Crystal record: La2FeO4 (Fmmm)

La2FeO4 was derived from La2NiO4 (I4/mmm) by replacing Ni by Fe.

VASP relaxed the cell in r2SCAN, with PBE PAW potentials (O, Fe, La), a 520 eV cutoff, Gaussian smearing of 0.1 eV. A copy was also relaxed with PBEsol (VASP).

Computing times, on virtual CPUs of a shared Intel Xeon server
Method | k-points | One run
r2SCAN (VASP) | 6×6×6 | 19 min on 16 CPUs
PBEsol (VASP) | 6×6×6 | 4.3 min on 16 CPUs
HSEsol (VASP) | 4×3×4 | 60 min on 16 CPUs
One run is the wall time to compute the 14-atom cell from scratch, at fixed geometry with those k-points, plus any analysis of its bands, orbitals and charges, which differs between methods.

A machine-learned potential finds that this structure, once disturbed, distorts and gains at least 39 meV per atom. r2SCAN often misses the gap of magnetic compounds like this one. The density of states is a broadened average over interpolated bands, and can be 20% or more from the value at the Fermi level itself. Bulk La2FeO4 was computed with one antiparallel order, which can lower its symmetry. At its relaxed geometry under PBEsol, the parallel order ends about 295 meV per magnetic atom lower, so the moment, gap and stability given are not the ground state's.

Property | Method and value
Formation energy (eV/atom) | r2SCAN gives −3.011, PBEsol gives −2.723
Volume per atom (Å³) | r2SCAN gives 13.82, PBEsol gives 13.37
Density of states within 0.4 eV of E_F (states/eV per atom) | r2SCAN gives 0.21, PBEsol gives 0.52

It has no band gap in r2SCAN, and the states at the Fermi level are mainly Fe d.

The machine-learned potential MACE-MPA-0 relaxes the crystal into a higher symmetry, or very nearly so.

The crystal is orthorhombic (Fmmm). Its 14-atom cell in extended XYZ format, in Å:
14
Lattice="0 0 -5.6669 0 5.3921 0 6.334 0 -2.8335" pbc="T T T"
O 2.284 0 -5.667
O 4.05 0 -2.833
O 0 4.044 -4.25
O 0 1.348 -4.25
O 2.284 2.696 -2.833
O 4.05 2.696 -5.667
O 0 1.348 -1.417
O 0 4.044 -1.417
Fe 0 0 0
Fe 0 2.696 -2.833
La 4.583 0 -5.667
La 1.751 0 -2.833
La 4.583 2.696 -2.833
La 1.751 2.696 -5.667